Relaxed structures: Mg2La3Pt2AuIn

Films of Mg2La3Pt2AuIn with (010) faces were cut to different thicknesses. Each has the bulk's composition, and bare surfaces. Indices refer to the conventional cell of the ordered crystal (Amm2). On the hexagonal axes of the simpler crystal in which Mg and In aren't told apart, (010) is of the type {10-10}. The in-plane lattice was held at the bulk's, and all atoms relaxed.

The (010) surface of Mg2La3Pt2AuIn (Amm2), 6.6 Å film, relaxed in r2SCAN:
9
Lattice="7.7075 0 0 0 4.2285 0 0 0 18.4629" pbc="T T F"
La 1.324 0 6.593
Pt 3.209 2.114 7.261
Mg 6.041 2.114 7.463
La 3.84 0 9.231
Au 6.951 0 9.231
In 1.108 2.114 9.231
Mg 6.041 2.114 11
Pt 3.209 2.114 11.202
La 1.324 0 11.87

The (010) surface of Mg2La3Pt2AuIn (Amm2), 6.6 Å film, relaxed in PBEsol:
9
Lattice="7.6094 0 0 0 4.1932 0 0 0 18.4629" pbc="T T F"
La 1.302 0 6.622
Pt 3.16 2.097 7.273
Mg 5.959 2.097 7.464
La 3.793 0 9.231
Au 6.881 0 9.231
In 1.111 2.097 9.231
Mg 5.959 2.097 10.999
Pt 3.16 2.097 11.19
La 1.302 0 11.841

The (010) surface of Mg2La3Pt2AuIn (Amm2), 13.2 Å film, relaxed in r2SCAN:
18
Lattice="7.7075 0 0 0 4.2285 0 0 0 25.0427" pbc="T T F"
La 1.498 0 6.475
Pt 3.222 2.114 7.299
Mg 5.974 2.114 7.379
Au 6.936 0 8.996
In 1.108 2.114 9.152
La 3.792 0 9.309
Mg 6.173 2.114 10.749
Pt 3.338 2.114 11.522
La 1.004 0 11.892
La 4.857 0 13.151
Pt 7.192 2.114 13.52
Mg 2.32 2.114 14.293
La 7.646 0 15.733
In 4.962 2.114 15.89
Au 3.083 0 16.047
Mg 2.12 2.114 17.664
Pt 7.076 2.114 17.744
La 5.352 0 18.568

The (010) surface of Mg2La3Pt2AuIn (Amm2), 13.2 Å film, relaxed in PBEsol:
18
Lattice="7.6094 0 0 0 4.1932 0 0 0 25.0427" pbc="T T F"
La 1.436 0 6.58
Pt 3.173 2.097 7.349
Mg 5.908 2.097 7.423
Au 6.884 0 9.042
La 3.763 0 9.332
In 1.142 2.097 9.25
Mg 6.086 2.097 10.789
Pt 3.253 2.097 11.502
La 0.982 0 11.915
La 4.787 0 13.128
Pt 7.058 2.097 13.54
Mg 2.282 2.097 14.253
La 7.568 0 15.711
In 4.946 2.097 15.793
Au 3.079 0 16.001
Mg 2.103 2.097 17.62
Pt 6.977 2.097 17.694
La 5.241 0 18.463

The (010) surface of Mg2La3Pt2AuIn (Amm2), 19.7 Å film, relaxed in r2SCAN:
27
Lattice="7.7075 0 0 0 4.2285 0 0 0 31.6225" pbc="T T F"
La 1.457 0 6.47
Pt 3.209 2.114 7.256
Mg 5.973 2.114 7.322
Au 6.955 0 8.929
La 3.816 0 9.242
In 1.137 2.114 9.161
Mg 6.202 2.114 10.688
Pt 3.339 2.114 11.451
La 1.004 0 11.879
La 4.888 0 13.061
Pt 7.138 2.114 13.556
Mg 2.305 2.114 14.186
Au 3.107 0 15.811
La 7.667 0 15.811
In 5.08 2.114 15.811
Mg 2.305 2.114 17.436
Pt 7.138 2.114 18.067
La 4.888 0 18.561
La 1.004 0 19.744
Pt 3.339 2.114 20.171
Mg 6.202 2.114 20.935
La 3.816 0 22.38
In 1.137 2.114 22.461
Au 6.955 0 22.694
Mg 5.973 2.114 24.3
Pt 3.209 2.114 24.366
La 1.457 0 25.152

The (010) surface of Mg2La3Pt2AuIn (Amm2), 19.7 Å film, relaxed in PBEsol:
27
Lattice="7.6094 0 0 0 4.1932 0 0 0 31.6225" pbc="T T F"
La 1.416 0 6.603
Pt 3.169 2.097 7.347
Mg 5.912 2.097 7.413
Au 6.899 0 9.028
La 3.785 0 9.316
In 1.162 2.097 9.278
Mg 6.109 2.097 10.777
Pt 3.266 2.097 11.489
La 0.984 0 11.935
La 4.815 0 13.094
Pt 7.025 2.097 13.595
Mg 2.262 2.097 14.195
Au 3.084 0 15.811
La 7.572 0 15.811
In 5.029 2.097 15.811
Mg 2.262 2.097 17.427
Pt 7.025 2.097 18.028
La 4.815 0 18.529
La 0.984 0 19.688
Pt 3.266 2.097 20.134
Mg 6.109 2.097 20.846
La 3.785 0 22.307
In 1.162 2.097 22.344
Au 6.899 0 22.594
Mg 5.912 2.097 24.21
Pt 3.169 2.097 24.276
La 1.416 0 25.019
